Computed properties of Ti2Ir2BiSb (P-4m2)

This crystal was modelled from HfIrSb (F-43m) by replacing 50% of the Sb by Bi in an ordered pattern, then replacing Hf by Ti.

Method
The geometry is from HSE06 (our DFT code, 420 eV cutoff) under symmetry constraints. Single-point runs followed with rSCAN (GPAW). Values from r2SCAN (our DFT code) and the machine-learned potential PET-OMAD-S follow a separate relaxation.

Computing times, on virtual CPUs of a shared AMD EPYC server
Method | k-points | One run
HSE06 (our DFT code) | 6×6×4 | 79 s on 2 CPUs
r2SCAN (our DFT code) | 6×6×4 | 38 s on 1 CPU
rSCAN (GPAW) | 6×6×4 | not given
SCAN+rVV10 (VASP) | 6×6×4 | not given
B3PW91 (VASP) | 4×4×3 | not given
PET-OMAD-S | n/a | under 1 s on 1 CPU
PBEsol+DMFT (w2dynamics) | 10×10×6 | not given
One run is the wall time to compute the 6-atom cell from scratch, at fixed geometry with those k-points, plus any analysis of its bands, orbitals and charges, which differs between methods. Semilocal runs correct the energies, forces and stresses of B3PW91 (VASP) for a coarse k-mesh, and a single run's time leaves them out. DMFT's k-points and times are for primitive cells, which can have fewer atoms, and one run covers its bands and all the iterations of its loop.

Spin-orbit coupling is left out of the properties listed below, though the crystal holds Bi, Ir and Sb.

Structure
The crystal is tetragonal (P-4m2). Its primitive cell in POSCAR format:
Ti2Ir2BiSb
1.0
0 -3.0842 3.0842
0 3.0842 3.0842
-6.1764 0 0
Bi Sb Ti Ir
1 1 2 2
Direct
0 0 0.5
0.5 0.5 0
0 0 0
0.5 0.5 0.5
0 0.5 0.2424
0.5 0 0.7576

Stability
At 0 K, HSE06 finds no imaginary vibration at the zone centre.

Properties
Property | Method and value
Band gap (eV) | HSE06 gives 1.66, r2SCAN gives 1.04, rSCAN gives 1.03
Formation energy (eV/atom) | HSE06 gives −0.849, r2SCAN gives −0.749, PET-OMAD-S gives −0.603
Volume per atom (Å³) | HSE06 gives 19.58, r2SCAN gives 19.87, PET-OMAD-S gives 19.58
Bulk modulus (GPa) | PET-OMAD-S gives 158
Harmonic-mean hole mass (m_e) | r2SCAN gives 0.47
Shear modulus (GPa) | PET-OMAD-S gives 43
Debye temperature from elasticity (K) | PET-OMAD-S gives 243
Highest TO phonon at Γ (cm⁻¹) | HSE06 gives 277, r2SCAN gives 269, PET-OMAD-S gives 265

In HSE06 the gap is nearly direct. Dynamical mean-field theory (PBEsol+DMFT in w2dynamics; U = 3.7 eV and J = 0.57 eV on Ti d; a static U of 2 eV on Sb p) describes the paramagnet at 600 K. Such results depend on U and J, and a gap is typically 0.6 eV off. The paramagnet is an insulator, whose states are 55% Ti d just below the gap and 81% just above. It has a gap of about 0.8 eV and no large unscreened d moment.